Relaxed structures: KLiS

In KLiS, every K atom was replaced by Na, Rb or Cs. Each began in the structure of KLiS, and the atoms and the lattice relaxed within its symmetry.

KLiS (P63/mmc), relaxed in PBE (VASP):
{"group": "P6_3/mmc", "cell": {"a": 4.208, "c": 9.098}, "sites": [["K", "2a", 0, 0, 0], ["Li", "2d", "1/3", "2/3", 0.75], ["S", "2c", "1/3", "2/3", 0.25]]}

NaLiS (P63/mmc), unstable to distortion according to a learned potential, relaxed in PBE (VASP):
{"group": "P6_3/mmc", "cell": {"a": 4.115, "c": 7.382}, "sites": [["Li", "2d", "1/3", "2/3", 0.75], ["Na", "2a", 0, 0, 0], ["S", "2c", "1/3", "2/3", 0.25]]}

NaLiS (P63/mmc), unstable to distortion according to a learned potential, relaxed in r2SCAN (GPAW):
{"group": "P6_3/mmc", "cell": {"a": 4.115, "c": 7.242}, "sites": [["Li", "2d", "1/3", "2/3", 0.75], ["Na", "2a", 0, 0, 0], ["S", "2c", "1/3", "2/3", 0.25]]}

RbLiS (P63/mmc), relaxed in PBEsol (GPAW):
{"group": "P6_3/mmc", "cell": {"a": 4.226, "c": 9.525}, "sites": [["Li", "2d", "1/3", "2/3", 0.75], ["Rb", "2a", 0, 0, 0], ["S", "2c", "1/3", "2/3", 0.25]]}

RbLiS (P63/mmc), relaxed in PBE (VASP):
{"group": "P6_3/mmc", "cell": {"a": 4.253, "c": 9.792}, "sites": [["Li", "2d", "1/3", "2/3", 0.75], ["Rb", "2a", 0, 0, 0], ["S", "2c", "1/3", "2/3", 0.25]]}

RbLiS (P63/mmc), relaxed in r2SCAN (GPAW):
{"group": "P6_3/mmc", "cell": {"a": 4.246, "c": 9.683}, "sites": [["Li", "2d", "1/3", "2/3", 0.75], ["Rb", "2a", 0, 0, 0], ["S", "2c", "1/3", "2/3", 0.25]]}

CsLiS (P63/mmc), relaxed in PBE (VASP):
{"group": "P6_3/mmc", "cell": {"a": 4.3, "c": 10.586}, "sites": [["Cs", "2a", 0, 0, 0], ["Li", "2d", "1/3", "2/3", 0.75], ["S", "2c", "1/3", "2/3", 0.25]]}

RbLiS (P63/mmc), held on the lattice of KLiS, relaxed in PBEsol (GPAW) (doubtful):
{"group": "P6_3/mmc", "cell": {"a": 4.186, "c": 8.795}, "sites": [["Li", "2d", "1/3", "2/3", 0.75], ["Rb", "2a", 0, 0, 0], ["S", "2c", "1/3", "2/3", 0.25]]}

RbLiS (P63/mmc), held on the lattice of KLiS, relaxed in PBE (VASP):
{"group": "P6_3/mmc", "cell": {"a": 4.208, "c": 9.098}, "sites": [["Li", "2d", "1/3", "2/3", 0.75], ["Rb", "2a", 0, 0, 0], ["S", "2c", "1/3", "2/3", 0.25]]}

RbLiS (P63/mmc), held on the lattice of KLiS, relaxed in r2SCAN (GPAW):
{"group": "P6_3/mmc", "cell": {"a": 4.203, "c": 8.917}, "sites": [["Li", "2d", "1/3", "2/3", 0.75], ["Rb", "2a", 0, 0, 0], ["S", "2c", "1/3", "2/3", 0.25]]}
